Relaxed structures: Li14MnCuO9

Biaxial strain was applied to Li14MnCuO9 in the (0001) plane. Positive strain is tensile. The atoms and the rest of the lattice relaxed, so that the only stress is the imposed one.

Li14MnCuO9 (P3), +1% biaxial strain in the (0001) plane, spin-polarized, relaxed in r2SCAN:
{"group": "P3", "cell": {"a": 5.805, "c": 7.877}, "sites": [["Cu", "1b", "1/3", "2/3", 0.2625], ["Li", "1a", 0, 0, 0.2576], ["Li", "1a", 0, 0, 0.744], ["Li", "3d", 0.0595, 0.7042, 0.9104], ["Li", "3d", 0.0626, 0.3687, 0.5821], ["Li", "3d", 0.3594, 0.0391, 0.0978], ["Li", "3d", 0.3748, 0.3199, 0.4051], ["Mn", "1c", "2/3", "1/3", 0.747], ["O", "1a", 0, 0, 0.9981], ["O", "1b", "1/3", "2/3", 0.0066], ["O", "1c", "2/3", "1/3", 0.9861], ["O", "3d", 0.0185, 0.3283, 0.3421], ["O", "3d", 0.3366, 0.3077, 0.6618]]}

Li14MnCuO9 (P3), +1% biaxial strain in the (0001) plane, spin-polarized, relaxed in PBEsol:
{"group": "P3", "cell": {"a": 5.804, "c": 7.846}, "sites": [["Cu", "1b", "1/3", "2/3", 0.2668], ["Li", "1a", 0, 0, 0.2592], ["Li", "1a", 0, 0, 0.7476], ["Li", "3d", 0.0557, 0.6998, 0.9126], ["Li", "3d", 0.0643, 0.368, 0.5809], ["Li", "3d", 0.3578, 0.0334, 0.0985], ["Li", "3d", 0.3801, 0.3232, 0.4013], ["Mn", "1c", "2/3", "1/3", 0.7438], ["O", "1a", 0, 0, 0.9978], ["O", "1b", "1/3", "2/3", 0.0071], ["O", "1c", "2/3", "1/3", 0.9812], ["O", "3d", 0.0152, 0.3256, 0.3424], ["O", "3d", 0.3402, 0.3066, 0.6632]]}

Li14MnCuO9 (P3), +2% biaxial strain in the (0001) plane, spin-polarized, relaxed in r2SCAN (doubtful: the cells may be in different spin or electronic states, so their differences needn't come from the stated change):
{"group": "P3", "cell": {"a": 5.862, "c": 7.816}, "sites": [["Cu", "1b", "1/3", "2/3", 0.2549], ["Li", "1a", 0, 0, 0.2593], ["Li", "1a", 0, 0, 0.7427], ["Li", "3d", 0.0583, 0.7038, 0.9103], ["Li", "3d", 0.0621, 0.3682, 0.5833], ["Li", "3d", 0.3607, 0.048, 0.0983], ["Li", "3d", 0.3747, 0.3192, 0.4051], ["Mn", "1c", "2/3", "1/3", 0.7457], ["O", "1a", 0, 0, 0.9989], ["O", "1b", "1/3", "2/3", 0.0094], ["O", "1c", "2/3", "1/3", 0.9913], ["O", "3d", 0.0207, 0.3298, 0.3409], ["O", "3d", 0.335, 0.3087, 0.6614]]}

Li14MnCuO9 (P3), +2% biaxial strain in the (0001) plane, spin-polarized, relaxed in PBEsol:
{"group": "P3", "cell": {"a": 5.862, "c": 7.786}, "sites": [["Cu", "1b", "1/3", "2/3", 0.2699], ["Li", "1a", 0, 0, 0.259], ["Li", "1a", 0, 0, 0.7473], ["Li", "3d", 0.0561, 0.7, 0.9124], ["Li", "3d", 0.0664, 0.3691, 0.5815], ["Li", "3d", 0.3576, 0.032, 0.098], ["Li", "3d", 0.3811, 0.3222, 0.4012], ["Mn", "1c", "2/3", "1/3", 0.7428], ["O", "1a", 0, 0, 0.9976], ["O", "1b", "1/3", "2/3", 0.006], ["O", "1c", "2/3", "1/3", 0.9813], ["O", "3d", 0.0155, 0.3261, 0.342], ["O", "3d", 0.3409, 0.3057, 0.6635]]}

Li14MnCuO9 (P3), +3% biaxial strain in the (0001) plane, spin-polarized, relaxed in r2SCAN (doubtful: the cells may be in different spin or electronic states, so their differences needn't come from the stated change):
{"group": "P3", "cell": {"a": 5.92, "c": 7.764}, "sites": [["Cu", "1b", "1/3", "2/3", 0.2556], ["Li", "1a", 0, 0, 0.2587], ["Li", "1a", 0, 0, 0.7429], ["Li", "3d", 0.0584, 0.7039, 0.9102], ["Li", "3d", 0.0637, 0.3685, 0.5837], ["Li", "3d", 0.3615, 0.0489, 0.0981], ["Li", "3d", 0.3748, 0.318, 0.4052], ["Mn", "1c", "2/3", "1/3", 0.7445], ["O", "1a", 0, 0, 0.9987], ["O", "1b", "1/3", "2/3", 0.0086], ["O", "1c", "2/3", "1/3", 0.9926], ["O", "3d", 0.022, 0.3305, 0.3406], ["O", "3d", 0.3355, 0.308, 0.6616]]}

Li14MnCuO9 (P3), +3% biaxial strain in the (0001) plane, spin-polarized, relaxed in PBEsol:
{"group": "P3", "cell": {"a": 5.919, "c": 7.73}, "sites": [["Cu", "1b", "1/3", "2/3", 0.272], ["Li", "1a", 0, 0, 0.259], ["Li", "1a", 0, 0, 0.7467], ["Li", "3d", 0.0564, 0.7002, 0.9123], ["Li", "3d", 0.0681, 0.3698, 0.5821], ["Li", "3d", 0.3576, 0.0312, 0.0976], ["Li", "3d", 0.382, 0.3213, 0.4011], ["Mn", "1c", "2/3", "1/3", 0.742], ["O", "1a", 0, 0, 0.9977], ["O", "1b", "1/3", "2/3", 0.0048], ["O", "1c", "2/3", "1/3", 0.9815], ["O", "3d", 0.0158, 0.3268, 0.3418], ["O", "3d", 0.3416, 0.3044, 0.6639]]}

Li14MnCuO9 (P3), +3% biaxial strain in the (0001) plane, other dimensions held, spin-polarized, relaxed in PBEsol:
{"group": "P3", "cell": {"a": 5.919, "c": 7.91}, "sites": [["Cu", "1b", "1/3", "2/3", 0.2684], ["Li", "1a", 0, 0, 0.2595], ["Li", "1a", 0, 0, 0.7509], ["Li", "3d", 0.056, 0.6983, 0.9123], ["Li", "3d", 0.064, 0.3625, 0.5801], ["Li", "3d", 0.3565, 0.0314, 0.0988], ["Li", "3d", 0.3819, 0.3229, 0.4006], ["Mn", "1c", "2/3", "1/3", 0.7428], ["O", "1a", 0, 0, 0.9986], ["O", "1b", "1/3", "2/3", 0.0077], ["O", "1c", "2/3", "1/3", 0.9785], ["O", "3d", 0.0162, 0.3266, 0.3419], ["O", "3d", 0.3408, 0.3018, 0.6641]]}
